Relaxed structures: GaAlS3

Films of GaAlS3 with (001) faces were cut to different thicknesses. Each has the bulk's composition, and bare surfaces. Indices refer to the conventional cell of the ordered crystal (C2/m). The in-plane lattice was held at the bulk's, and all atoms relaxed.

GaAlS3 (C2/m), relaxed in r2SCAN (VASP):
{"group": "C2/m", "cell": {"a": 15.367, "b": 3.616, "c": 6.98, "beta": 102.82}, "sites": [["Al", "4i", 0.1621, 0.5, 0.3175], ["Ga", "4i", 0.0865, 0, 0.8022], ["S", "4i", 0.0021, 0.5, 0.2549], ["S", "4i", 0.173, 0, 0.564], ["S", "4i", 0.1758, 0, 0.1073]]}

GaAlS3 (C2/m), relaxed in PBEsol (VASP):
{"group": "C2/m", "cell": {"a": 15.274, "b": 3.604, "c": 6.948, "beta": 102.81}, "sites": [["Al", "4i", 0.1626, 0.5, 0.3174], ["Ga", "4i", 0.0869, 0, 0.8045], ["S", "4i", 0.0024, 0.5, 0.2551], ["S", "4i", 0.1725, 0, 0.5631], ["S", "4i", 0.1793, 0, 0.1076]]}

The (001) surface of GaAlS3 (C2/m), 6.8 Å film, relaxed in r2SCAN (VASP):
10
Lattice="3.6154 0 0 -1.8077 7.6833 0 0 0 18.3169" pbc="T T F"
S 0 2.823 6.374
S 0 6.949 6.551
Ga 1.808 5.927 7.295
Al 1.808 2.573 7.685
S 1.808 4.535 9.065
S 0 1.598 9.252
Al 0 3.56 10.632
Ga 0 0.207 11.022
S 0 6.868 11.766
S 1.808 3.311 11.943

The (001) surface of GaAlS3 (C2/m), 6.8 Å film, relaxed in PBEsol (VASP):
10
Lattice="3.6043 0 0 -1.8021 7.6371 0 0 0 18.3169" pbc="T T F"
S 0 2.902 6.391
S 0 6.969 6.618
Ga 1.802 5.896 7.329
Al 1.802 2.547 7.705
S 1.802 4.512 9.113
S 0 1.585 9.204
Al 0 3.55 10.611
Ga 0 0.201 10.988
S 0 6.765 11.699
S 1.802 3.195 11.926

The (001) surface of GaAlS3 (C2/m), 13.5 Å film, relaxed in r2SCAN (VASP):
20
Lattice="3.6154 0 0 -1.8077 7.6833 0 0 0 25.0911" pbc="T T F"
S 0 2.573 6.313
S 0 7.341 6.863
Al 1.808 2.194 7.579
Ga 1.808 6.324 7.665
S 1.808 4.416 8.794
S 0 1.806 9.479
Al 0 4.1 10.437
S 0 6.562 10.664
Ga 0 0.19 11.116
S 1.808 3.606 11.85
S 0 0.978 13.241
Ga 1.808 4.395 13.975
S 0 5.706 14.427
Al 1.808 0.484 14.654
S 1.808 2.779 15.612
S 0 0.168 16.297
Ga 1.808 5.943 17.426
Al 0 2.39 17.512
S 0 4.927 18.228
S 1.808 2.012 18.778

The (001) surface of GaAlS3 (C2/m), 13.5 Å film, relaxed in PBEsol (VASP):
20
Lattice="3.6043 0 0 -1.8021 7.6371 0 0 0 25.0911" pbc="T T F"
S 0 2.58 6.333
S 0 7.365 6.916
Al 1.802 2.152 7.597
Ga 1.802 6.395 7.812
S 1.802 4.411 8.813
S 0 1.795 9.467
Al 0 4.087 10.431
S 0 6.539 10.657
Ga 0 0.219 11.143
S 1.802 3.532 11.838
S 0 1.025 13.253
Ga 1.802 4.338 13.948
S 0 5.654 14.435
Al 1.802 0.47 14.661
S 1.802 2.761 15.624
S 0 0.146 16.278
Ga 1.802 5.798 17.279
Al 0 2.405 17.494
S 0 4.829 18.175
S 1.802 1.977 18.758

The (001) surface of GaAlS3 (C2/m), 20.3 Å film, relaxed in r2SCAN (VASP) (doubtful):
30
Lattice="3.6154 0 0 -1.8077 7.6833 0 0 0 31.8654" pbc="T T F"
S 0 2.564 6.319
S 0 7.33 6.857
Al 1.808 2.181 7.582
Ga 1.808 6.318 7.669
S 1.808 4.407 8.792
S 0 1.795 9.486
Al 0 4.093 10.429
S 0 6.561 10.626
Ga 0 0.179 11.129
S 1.808 3.574 11.844
S 0 0.963 13.26
Ga 1.808 4.491 13.908
S 0 5.783 14.214
Al 1.808 0.449 14.682
S 1.808 2.798 15.51
S 0 0.236 16.356
Al 0 2.586 17.183
S 0 4.935 17.652
Ga 1.808 6.227 17.958
S 1.808 2.072 18.605
S 1.808 7.144 20.021
Ga 1.808 2.856 20.736
S 0 4.157 21.239
Al 0 6.625 21.437
S 1.808 1.24 22.379
S 1.808 6.311 23.074
Ga 1.808 4.4 24.196
Al 0 0.854 24.284
S 0 3.388 25.008
S 1.808 0.471 25.547

The (001) surface of GaAlS3 (C2/m), 20.3 Å film, relaxed in PBEsol (VASP):
30
Lattice="3.6043 0 0 -1.8021 7.6371 0 0 0 31.8654" pbc="T T F"
S 0 2.572 6.344
S 0 7.356 6.92
Al 1.802 2.134 7.603
Ga 1.802 6.396 7.833
S 1.802 4.4 8.818
S 0 1.781 9.479
Al 0 4.072 10.433
S 0 6.535 10.619
Ga 0 0.204 11.16
S 1.802 3.495 11.846
S 0 1.008 13.279
Ga 1.802 4.452 13.888
S 0 5.754 14.182
Al 1.802 0.45 14.693
S 1.802 2.788 15.517
S 0 0.228 16.348
Al 0 2.567 17.172
S 0 4.899 17.684
Ga 1.802 6.202 17.977
S 1.802 2.008 18.587
S 1.802 7.159 20.019
Ga 1.802 2.813 20.706
S 0 4.119 21.246
Al 0 6.581 21.433
S 1.802 1.236 22.386
S 1.802 6.253 23.048
Ga 1.802 4.258 24.033
Al 0 0.882 24.262
S 0 3.298 24.946
S 1.802 0.445 25.521
